Relaxed structures: MoO2

In MoO2, every Mo atom was replaced by Ti, Zr or Nb. Each began in the structure of MoO2, and the atoms and the lattice relaxed within its symmetry.

ZrO2 (P42/mnm), relaxed in TM (VASP):
{"group": "P4_2/mnm", "cell": {"a": 4.875, "c": 3.263}, "sites": [["O", "4g", 0.1945, 0.8055, 0], ["Zr", "2b", 0, 0, 0.5]]}

NbO2 (P42/mnm), unstable to distortion according to a learned potential, relaxed in TM (VASP):
{"group": "P4_2/mnm", "cell": {"a": 4.958, "c": 2.888}, "sites": [["Nb", "2b", 0, 0, 0.5], ["O", "4g", 0.2133, 0.7867, 0]]}

NbO2 (P42/mnm), held on the lattice of MoO2, relaxed in r2SCAN (our DFT code):
{"group": "P4_2/mnm", "cell": {"a": 4.634, "c": 3.189}, "sites": [["Nb", "2b", 0, 0, 0.5], ["O", "4g", 0.1962, 0.8038, 0]]}

NbO2 (P42/mnm), held on the lattice of MoO2, relaxed in TM (VASP):
{"group": "P4_2/mnm", "cell": {"a": 4.648, "c": 3.208}, "sites": [["Nb", "2b", 0, 0, 0.5], ["O", "4g", 0.1963, 0.8037, 0]]}
